Relaxed structures: LiPb

In LiPb, one Pb atom in 16 was replaced by Ag or In. All runs used one cell of 32 atoms, in which the atoms and the lattice relaxed.

LiPb (Pm-3m), relaxed in r2SCAN:
{"group": "Pm-3m", "cell": {"a": 3.541}, "sites": [["Li", "1a", 0, 0, 0], ["Pb", "1b", 0.5, 0.5, 0.5]]}

Ag substituting for Pb in LiPb (Pm-3m), 1 in 16, relaxed in r2SCAN:
{"group": "Fm-3m", "cell": {"a": 14.06}, "sites": [["Ag", "4a", 0, 0, 0], ["Li", "32f", 0.1214, 0.1214, 0.1214], ["Li", "32f", 0.1238, 0.1238, 0.3762], ["Pb", "4b", 0, 0, 0.5], ["Pb", "8c", 0.25, 0.25, 0.25], ["Pb", "24d", 0, 0.25, 0.25], ["Pb", "24e", 0, 0, 0.2447]]}

Ag substituting for Pb in LiPb (Pm-3m), 1 in 16, relaxed in PBEsol:
{"group": "Fm-3m", "cell": {"a": 13.94}, "sites": [["Ag", "4a", 0, 0, 0], ["Li", "32f", 0.121, 0.121, 0.121], ["Li", "32f", 0.124, 0.124, 0.376], ["Pb", "4b", 0, 0, 0.5], ["Pb", "8c", 0.25, 0.25, 0.25], ["Pb", "24d", 0, 0.25, 0.25], ["Pb", "24e", 0, 0, 0.2452]]}

Ag substituting for Pb in LiPb (Pm-3m), 1 in 16, relaxed in HSE06:
{"group": "Fm-3m", "cell": {"a": 14.054}, "sites": [["Ag", "4a", 0, 0, 0], ["Li", "32f", 0.1216, 0.1216, 0.1216], ["Li", "32f", 0.124, 0.124, 0.376], ["Pb", "4b", 0, 0, 0.5], ["Pb", "8c", 0.25, 0.25, 0.25], ["Pb", "24d", 0, 0.25, 0.25], ["Pb", "24e", 0, 0, 0.2455]]}

In substituting for Pb in LiPb (Pm-3m), 1 in 16, relaxed in r2SCAN:
{"group": "Fm-3m", "cell": {"a": 14.126}, "sites": [["In", "4a", 0, 0, 0], ["Li", "32f", 0.1243, 0.1243, 0.1243], ["Li", "32f", 0.1245, 0.1245, 0.3755], ["Pb", "4b", 0, 0, 0.5], ["Pb", "8c", 0.25, 0.25, 0.25], ["Pb", "24d", 0, 0.25, 0.25], ["Pb", "24e", 0, 0, 0.2476]]}

In substituting for Pb in LiPb (Pm-3m), 1 in 16, relaxed in PBEsol:
{"group": "Fm-3m", "cell": {"a": 14.008}, "sites": [["In", "4a", 0, 0, 0], ["Li", "32f", 0.1241, 0.1241, 0.1241], ["Li", "32f", 0.1245, 0.1245, 0.3755], ["Pb", "4b", 0, 0, 0.5], ["Pb", "8c", 0.25, 0.25, 0.25], ["Pb", "24d", 0, 0.25, 0.25], ["Pb", "24e", 0, 0, 0.2479]]}

In substituting for Pb in LiPb (Pm-3m), 1 in 16, relaxed in HSE06:
{"group": "Fm-3m", "cell": {"a": 14.112}, "sites": [["In", "4a", 0, 0, 0], ["Li", "32f", 0.1244, 0.1244, 0.1244], ["Li", "32f", 0.1244, 0.1244, 0.3756], ["Pb", "4b", 0, 0, 0.5], ["Pb", "8c", 0.25, 0.25, 0.25], ["Pb", "24d", 0, 0.25, 0.25], ["Pb", "24e", 0, 0, 0.2476]]}
